Relaxed structures: Mo2ReS5Se

In a sheet of Mo2ReS5Se, every Re atom was replaced by Nb or Ta. Each began in the structure of Mo2ReS5Se, and the atoms and the in-plane lattice relaxed within its symmetry.

A sheet of Mo2NbS5Se, relaxed in PBE (VASP):
9
Lattice="8.657 0.0036 0 -0.621 3.2162 0 0 0 16.2715" pbc="T T F"
S 7.466 1.442 6.501
S 4.275 2.494 6.47
S 1.863 0.36 6.557
Mo 0.013 0.003 8.048
Nb 5.537 1.069 8.021
Mo 2.473 2.146 8.06
S 7.439 1.436 9.571
S 4.31 2.5 9.593
Se 1.859 0.359 9.763
